Relaxed structures: PbSnO2

One point defect at a time was put into strained PbSnO2: O vacancy (next to 4 Sn); Sn-on-Pb antisite. The perfect cell has 32 atoms. Its lattice was held, and the atoms relaxed.

PbSnO2 (P4/nmm), under +1.6% of biaxial strain in the (001) plane, relaxed in rev-vdW-DF2 (VASP):
{"group": "P4/nmm", "origin": 2, "cell": {"a": 3.994, "c": 9.827}, "sites": [["O", "2a", 0.25, 0.75, 0], ["O", "2b", 0.25, 0.75, 0.5], ["Pb", "2c", 0.25, 0.25, 0.8775], ["Sn", "2c", 0.25, 0.25, 0.387]]}

A neutral O vacancy (next to 4 Sn) in PbSnO2 (P4/nmm), under +1.6% of biaxial strain in the (001) plane, 32-atom cell, relaxed in rev-vdW-DF2 (VASP):
{"group": "I-4m2", "cell": {"a": 7.989, "c": 19.654}, "sites": [["O", "2a", 0, 0, 0], ["O", "2b", 0, 0, 0.5], ["O", "2d", 0, 0.5, 0.75], ["O", "4e", 0, 0, 0.2499], ["O", "4f", 0, 0.5, 0.5012], ["O", "8g", 0.249, 0.249, 0], ["O", "8h", 0.2458, 0.2542, 0.75], ["Pb", "8i", 0, 0.2482, 0.9381], ["Pb", "8i", 0, 0.2509, 0.4392], ["Sn", "8i", 0, 0.2512, 0.1955], ["Sn", "8i", 0, 0.2516, 0.6928]]}

A neutral Sn-on-Pb antisite in PbSnO2 (P4/nmm), under +1.6% of biaxial strain in the (001) plane, 32-atom cell, relaxed in rev-vdW-DF2 (VASP):
{"group": "I4mm", "cell": {"a": 7.989, "c": 19.654}, "sites": [["O", "8d", 0, 0.2424, 0.253], ["O", "8d", 0, 0.2497, 0.4994], ["O", "8d", 0, 0.2511, 0.9994], ["O", "8d", 0, 0.2526, 0.75], ["Pb", "2a", 0, 0, 0.8111], ["Pb", "4b", 0, 0.5, 0.3126], ["Pb", "8c", 0.2485, 0.2485, 0.1897], ["Sn", "2a", 0, 0, 0.0549], ["Sn", "2a", 0, 0, 0.3072], ["Sn", "2a", 0, 0, 0.5556], ["Sn", "4b", 0, 0.5, 0.0555], ["Sn", "8c", 0.2484, 0.2484, 0.4423]]}
